Relaxed structures: MnCo5Al4

One point defect at a time was put into MnCo5Al4: Al vacancy (site 1 of 2); Co vacancy (site 1 of 3). The perfect cell has 40 atoms. Its lattice was held, and the atoms relaxed.

MnCo5Al4 (P4/mmm), spin-polarized, relaxed in r2SCAN+rVV10:
{"group": "P4/mmm", "cell": {"a": 2.837, "c": 14.091}, "sites": [["Al", "2g", 0, 0, 0.1985], ["Al", "2g", 0, 0, 0.4001], ["Co", "1d", 0.5, 0.5, 0.5], ["Co", "2h", 0.5, 0.5, 0.101], ["Co", "2h", 0.5, 0.5, 0.3012], ["Mn", "1a", 0, 0, 0]]}

A neutral Al vacancy (site 1 of 2) in MnCo5Al4 (P4/mmm), 40-atom cell, spin-polarized, relaxed in r2SCAN:
{"group": "I4mm", "cell": {"a": 5.689, "c": 28.246}, "sites": [["Al", "2a", 0, 0, 0.0996], ["Al", "2a", 0, 0, 0.2007], ["Al", "2a", 0, 0, 0.3017], ["Al", "2a", 0, 0, 0.4018], ["Al", "2a", 0, 0, 0.5999], ["Al", "2a", 0, 0, 0.7008], ["Al", "2a", 0, 0, 0.8023], ["Al", "4b", 0, 0.5, 0.0995], ["Al", "4b", 0, 0.5, 0.2006], ["Al", "4b", 0, 0.5, 0.3008], ["Al", "4b", 0, 0.5, 0.3979], ["Co", "8c", 0.2288, 0.2288, 0.9468], ["Co", "8c", 0.2483, 0.2483, 0.5505], ["Co", "8c", 0.2499, 0.2499, 0.35], ["Co", "8c", 0.25, 0.25, 0.2505], ["Co", "8c", 0.25, 0.25, 0.151], ["Mn", "2a", 0, 0, 0.0026], ["Mn", "2a", 0, 0, 0.4984], ["Mn", "4b", 0, 0.5, 0.4992]]}

A neutral Al vacancy (site 1 of 2) in MnCo5Al4 (P4/mmm), 40-atom cell, spin-polarized, relaxed in PBEsol:
{"group": "I4mm", "cell": {"a": 5.649, "c": 28.164}, "sites": [["Al", "2a", 0, 0, 0.0981], ["Al", "2a", 0, 0, 0.2003], ["Al", "2a", 0, 0, 0.303], ["Al", "2a", 0, 0, 0.4008], ["Al", "2a", 0, 0, 0.5984], ["Al", "2a", 0, 0, 0.7004], ["Al", "2a", 0, 0, 0.8023], ["Al", "4b", 0, 0.5, 0.0983], ["Al", "4b", 0, 0.5, 0.2002], ["Al", "4b", 0, 0.5, 0.3018], ["Al", "4b", 0, 0.5, 0.4007], ["Co", "8c", 0.2441, 0.2441, 0.9511], ["Co", "8c", 0.2465, 0.2465, 0.8519], ["Co", "8c", 0.2485, 0.2485, 0.5471], ["Co", "8c", 0.2496, 0.2496, 0.2507], ["Co", "8c", 0.2499, 0.2499, 0.1497], ["Mn", "2a", 0, 0, 0.4965], ["Mn", "2a", 0, 0, 0.999], ["Mn", "4b", 0, 0.5, 0.4981]]}

A neutral Al vacancy (site 1 of 2) in MnCo5Al4 (P4/mmm), 40-atom cell, spin-polarized, relaxed in r2SCAN+rVV10:
{"group": "I4mm", "cell": {"a": 5.675, "c": 28.182}, "sites": [["Al", "2a", 0, 0, 0.0995], ["Al", "2a", 0, 0, 0.2007], ["Al", "2a", 0, 0, 0.3018], ["Al", "2a", 0, 0, 0.4019], ["Al", "2a", 0, 0, 0.5998], ["Al", "2a", 0, 0, 0.7008], ["Al", "2a", 0, 0, 0.8023], ["Al", "4b", 0, 0.5, 0.0994], ["Al", "4b", 0, 0.5, 0.2005], ["Al", "4b", 0, 0.5, 0.3008], ["Al", "4b", 0, 0.5, 0.3981], ["Co", "8c", 0.2289, 0.2289, 0.947], ["Co", "8c", 0.2482, 0.2482, 0.5503], ["Co", "8c", 0.2497, 0.2497, 0.8502], ["Co", "8c", 0.25, 0.25, 0.2505], ["Co", "8c", 0.25, 0.25, 0.1509], ["Mn", "2a", 0, 0, 0.0025], ["Mn", "2a", 0, 0, 0.4982], ["Mn", "4b", 0, 0.5, 0.4991]]}

A neutral Co vacancy (site 1 of 3) in MnCo5Al4 (P4/mmm), 40-atom cell, spin-polarized, relaxed in r2SCAN:
{"group": "I4/mmm", "cell": {"a": 5.689, "c": 28.246}, "sites": [["Al", "16m", 0.2478, 0.2478, 0.0493], ["Al", "16m", 0.2491, 0.2491, 0.3495], ["Co", "2b", 0, 0, 0.5], ["Co", "4c", 0, 0.5, 0], ["Co", "4e", 0, 0, 0.1004], ["Co", "4e", 0, 0, 0.1997], ["Co", "4e", 0, 0, 0.3006], ["Co", "4e", 0, 0, 0.401], ["Co", "8g", 0, 0.5, 0.0984], ["Co", "8g", 0, 0.5, 0.1993], ["Mn", "8f", 0.25, 0.25, 0.25]]}

A neutral Co vacancy (site 1 of 3) in MnCo5Al4 (P4/mmm), 40-atom cell, spin-polarized, relaxed in PBEsol:
{"group": "I4/mmm", "cell": {"a": 5.649, "c": 28.164}, "sites": [["Al", "16m", 0.2457, 0.2457, 0.0495], ["Al", "16m", 0.2492, 0.2492, 0.3492], ["Co", "2b", 0, 0, 0.5], ["Co", "4c", 0, 0.5, 0], ["Co", "4e", 0, 0, 0.1018], ["Co", "4e", 0, 0, 0.2019], ["Co", "4e", 0, 0, 0.2985], ["Co", "4e", 0, 0, 0.4005], ["Co", "8g", 0, 0.5, 0.0991], ["Co", "8g", 0, 0.5, 0.2013], ["Mn", "8f", 0.25, 0.25, 0.25]]}

A neutral Co vacancy (site 1 of 3) in MnCo5Al4 (P4/mmm), 40-atom cell, spin-polarized, relaxed in r2SCAN+rVV10:
{"group": "I4/mmm", "cell": {"a": 5.675, "c": 28.182}, "sites": [["Al", "16m", 0.2476, 0.2476, 0.4507], ["Al", "16m", 0.249, 0.249, 0.1505], ["Co", "2a", 0, 0, 0], ["Co", "4c", 0, 0.5, 0], ["Co", "4e", 0, 0, 0.0991], ["Co", "4e", 0, 0, 0.1995], ["Co", "4e", 0, 0, 0.3002], ["Co", "4e", 0, 0, 0.3995], ["Co", "8g", 0, 0.5, 0.0985], ["Co", "8g", 0, 0.5, 0.1995], ["Mn", "8f", 0.25, 0.25, 0.25]]}
